Computed properties of Sc4SbTeSe2 (P2/m)

The starting structure is a calculated one from the Alexandria database (agm004858649).

Method
The geometry is from r2SCAN (our DFT code, 500 eV cutoff) under symmetry constraints. Values from the hybrid HSE06 (our DFT code) and PBEsol (our DFT code) follow a separate relaxation.

Computing times, on virtual CPUs of a shared AMD EPYC server
Method | k-points | One run
r2SCAN (our DFT code) | 5×9×5 | 84 s on 1 CPU
r2SCAN (VASP) | 5×9×5 | not given
PBEsol (our DFT code) | 5×9×5 | 37 s on 1 CPU
LAK (VASP) | 5×9×5 | not given
r2SCAN-L (VASP) | 5×9×5 | not given
HSE06 (our DFT code) | 4×7×4 | 61 s on 4 CPUs
One run is the wall time to compute the 8-atom cell from scratch, at fixed geometry with those k-points, plus any analysis of its bands, orbitals and charges, which differs between methods.

HSE06 tends to make a metal's bands too wide and its moments too large, so a GGA is often nearer to measurement. The density of states is a broadened average over interpolated bands, and can be 20% or more from the value at the Fermi level itself.

Properties
Property | Method and value
Formation energy (eV/atom) | r2SCAN gives −1.523, HSE06 gives −1.478, PBEsol gives −1.390
Volume per atom (Å³) | r2SCAN gives 22.81, HSE06 gives 22.54, PBEsol gives 21.92
Bulk modulus (GPa) | r2SCAN gives 76, HSE06 gives 78, PBEsol gives 80
Density of states within 0.4 eV of E_F (states/eV per atom) | r2SCAN gives 0.53, HSE06 gives 0.41, PBEsol gives 0.51
Shear modulus (GPa) | r2SCAN gives 44, HSE06 gives 46, PBEsol gives 44
Debye temperature from elasticity (K) | r2SCAN gives 336, HSE06 gives 341, PBEsol gives 332

It has no band gap in r2SCAN, and the states at the Fermi level are mainly Sc d. It has none in HSE06 either.

Stability
At 0 K, PBEsol finds no imaginary vibration at the zone centre.

Structure
The crystal is monoclinic (P2/m). Its primitive cell in extended XYZ format, in Å:
8
Lattice="6.9307 0 -0.0041 0 3.992 0 -2.2966 0 6.5964" pbc="T T T"
Sc -0.051 0 4.749
Sc 4.685 0 1.843
Sc 1.098 1.996 1.79
Sc 3.536 1.996 4.802
Se -1.148 1.996 3.298
Se 2.317 0 3.296
Sb 0 0 0
Te 3.465 1.996 -0.002